Relaxed structures: GaAlNAs

In GaAlNAs, every As atom was replaced by P or Sb. Each began in the structure of GaAlNAs, and the atoms and the lattice relaxed within its symmetry.

GaAlNSb (P3m1), held on the lattice of GaAlNAs, relaxed in PBEsol (VASP):
{"group": "P3m1", "cell": {"a": 3.521, "c": 5.985}, "sites": [["Al", "1c", "2/3", "1/3", 0.9217], ["Ga", "1a", 0, 0, 0.5812], ["N", "1a", 0, 0, 0.8986], ["Sb", "1c", "2/3", "1/3", 0.3485]]}
